Relaxed structures: BaSb2

The crystal structure of BaSb2 was changed from P21/m to pyrite or C2/m. The composition was held, and the atoms and the lattice relaxed within each structure's symmetry.

BaSb2 (P21/m), unstable to distortion according to a learned potential, relaxed in PBEsol (Quantum ESPRESSO):
{"group": "P2_1/m", "cell": {"a": 5.179, "b": 4.385, "c": 9.121, "beta": 101.76}, "sites": [["Ba", "2e", 0.4213, 0.75, 0.2897], ["Sb", "2e", 0.0417, 0.75, 0.609], ["Sb", "2e", 0.1688, 0.25, 0.9753]]}

BaSb2 (Pa-3), unstable to distortion according to a learned potential, relaxed in PBEsol (Quantum ESPRESSO):
{"group": "Pa-3", "cell": {"a": 8.065}, "sites": [["Ba", "4a", 0, 0, 0], ["Sb", "8c", 0.0956, 0.5956, 0.9044]]}

BaSb2 (C2/m), relaxed in PBEsol (Quantum ESPRESSO):
{"group": "C2/m", "cell": {"a": 9.548, "b": 4.572, "c": 4.893, "beta": 97.97}, "sites": [["Ba", "2a", 0, 0, 0], ["Sb", "4i", 0.1564, 0.5, 0.5558]]}
